Relaxed structures: CoPtNi2

In CoPtNi2, a fraction x of the Co atoms was replaced by Fe. Every composition used one cell of 8 atoms with 2 of these sites, and the atoms and the lattice relaxed.

CoPtNi2 (F222), spin-polarized, relaxed in r2SCAN:
{"group": "F222", "cell": {"a": 5.141, "b": 5.142, "c": 7.24}, "sites": [["Co", "4a", 0, 0, 0], ["Ni", "4b", 0, 0, 0.5], ["Ni", "4c", 0.25, 0.25, 0.25], ["Pt", "4d", 0.25, 0.25, 0.75]]}

CoPtNi2 (F222), spin-polarized, relaxed in PBEsol:
{"group": "F222", "cell": {"a": 5.084, "b": 5.087, "c": 7.223}, "sites": [["Co", "4a", 0, 0, 0], ["Ni", "4b", 0, 0, 0.5], ["Ni", "4c", 0.25, 0.25, 0.25], ["Pt", "4d", 0.25, 0.25, 0.75]]}

CoPtNi2 (started in F222), spin-polarized, relaxed in HSE06:
{"group": "I-4m2", "cell": {"a": 3.793, "c": 7.061}, "sites": [["Co", "2a", 0, 0, 0], ["Ni", "2b", 0, 0, 0.5], ["Ni", "2c", 0, 0.5, 0.25], ["Pt", "2d", 0, 0.5, 0.75]]}

FeCoPt2Ni4 (C222), spin-polarized, relaxed in PBEsol:
{"group": "C222", "cell": {"a": 5.117, "b": 7.217, "c": 5.114}, "sites": [["Co", "2c", 0, 0.5, 0.5], ["Fe", "2a", 0, 0, 0], ["Ni", "2b", 0, 0.5, 0], ["Ni", "2d", 0, 0, 0.5], ["Ni", "4k", 0.25, 0.25, 0.2499], ["Pt", "4k", 0.25, 0.25, 0.7476]]}

FeCoPt2Ni4 (C222), spin-polarized, relaxed in HSE06:
{"group": "C222", "cell": {"a": 5.348, "b": 7.127, "c": 5.338}, "sites": [["Co", "2c", 0, 0.5, 0.5], ["Fe", "2a", 0, 0, 0], ["Ni", "2b", 0, 0.5, 0], ["Ni", "2d", 0, 0, 0.5], ["Ni", "4k", 0.25, 0.25, 0.2518], ["Pt", "4k", 0.25, 0.25, 0.7524]]}

FeCoPt2Ni4 (C222), spin-polarized, relaxed in HISS:
{"group": "C222", "cell": {"a": 5.423, "b": 7.079, "c": 5.476}, "sites": [["Co", "2c", 0, 0.5, 0.5], ["Fe", "2a", 0, 0, 0], ["Ni", "2b", 0, 0.5, 0], ["Ni", "2d", 0, 0, 0.5], ["Ni", "4k", 0.25, 0.25, 0.2477], ["Pt", "4k", 0.25, 0.25, 0.751]]}

FePtNi2 (F222), spin-polarized, relaxed in r2SCAN:
{"group": "F222", "cell": {"a": 5.186, "b": 5.187, "c": 7.285}, "sites": [["Fe", "4a", 0, 0, 0], ["Ni", "4b", 0, 0, 0.5], ["Ni", "4c", 0.25, 0.25, 0.25], ["Pt", "4d", 0.25, 0.25, 0.75]]}

FePtNi2 (F222), spin-polarized, relaxed in PBEsol:
{"group": "F222", "cell": {"a": 5.13, "b": 5.133, "c": 7.239}, "sites": [["Fe", "4a", 0, 0, 0], ["Ni", "4b", 0, 0, 0.5], ["Ni", "4c", 0.25, 0.25, 0.25], ["Pt", "4d", 0.25, 0.25, 0.75]]}

FePtNi2 (F222), spin-polarized, relaxed in HSE06:
{"group": "F222", "cell": {"a": 5.285, "b": 5.286, "c": 7.265}, "sites": [["Fe", "4a", 0, 0, 0], ["Ni", "4b", 0, 0, 0.5], ["Ni", "4d", 0.25, 0.25, 0.75], ["Pt", "4c", 0.25, 0.25, 0.25]]}
